Cu3HgZn (C2/c)

This crystal was modelled from Pd3AuZn (C2/c) by replacing Pd by Cu, then replacing Au by Hg.

How was it computed?
We optimised the atoms and lattice with plane-wave r2SCAN in our DFT code, keeping the symmetry. For comparison we relaxed it with the hybrid HSE06 (our DFT code), PBEsol (our DFT code) and the machine-learned potential PET-OMat-S.

Computing times, on virtual CPUs of a shared Intel Xeon server
Method | k-points | One run
r2SCAN (our DFT code) | 8×8×7 | 3.4 min on 1 CPU
r2SCAN (VASP) | 8×8×7 | not given
PBEsol (our DFT code) | 8×8×7 | 3.2 min on 1 CPU
r2SCAN+SOC (our DFT code) | 8×8×7 | 1.8 min on 6 CPUs
HSE06 (our DFT code) | 8×8×7 | 2 min on 16 CPUs
PET-OMat-S | n/a | under 1 s on 1 CPU
One run is the wall time to compute the 10-atom cell from scratch, at fixed geometry with those k-points, plus any analysis of its bands, orbitals and charges, which differs between methods.

HSE06 tends to make a metal's bands too wide and its moments too large, so a GGA is often nearer to measurement. The density of states is a broadened average over interpolated bands, and can be 20% or more from the value at the Fermi level itself.

What does the calculation predict?
Formation energy (eV/atom): r2SCAN gives 0.073, HSE06 gives 0.002, PBEsol gives 0.038, PET-OMat-S gives 0.076
Volume per atom (Å³): r2SCAN gives 13.78, HSE06 gives 14.29, PBEsol gives 13.54, PET-OMat-S gives 14.33
Bulk modulus (GPa): PBEsol gives 134, PET-OMat-S gives 107
Density of states at E_F (states/eV per atom): r2SCAN gives 0.26, HSE06 gives 0.22, PBEsol gives 0.27
Highest phonon at Γ (cm⁻¹): PBEsol gives 212, PET-OMat-S gives 197

It has no band gap in r2SCAN. It has none in HSE06 either.

What is known of its stability?
At 0 K, PBEsol finds no imaginary vibration at the zone centre. In r2SCAN it is unstable against its elements.

Where are the atoms?
The crystal is monoclinic (C2/c). Its primitive cell in POSCAR format:
Cu3HgZn
1.0
2.2561 -6.9514 0.0472
2.2561 6.9514 0.0472
-1.1571 0 4.3696
Zn Cu Hg
2 6 2
Direct
0.3587 0.6413 0.25
0.6413 0.3587 0.75
0.9525 0.0475 0.25
0.0475 0.9525 0.75
0.7502 0.2498 0.25
0.2498 0.7502 0.75
0.543 0.457 0.25
0.457 0.543 0.75
0.1487 0.8513 0.25
0.8513 0.1487 0.75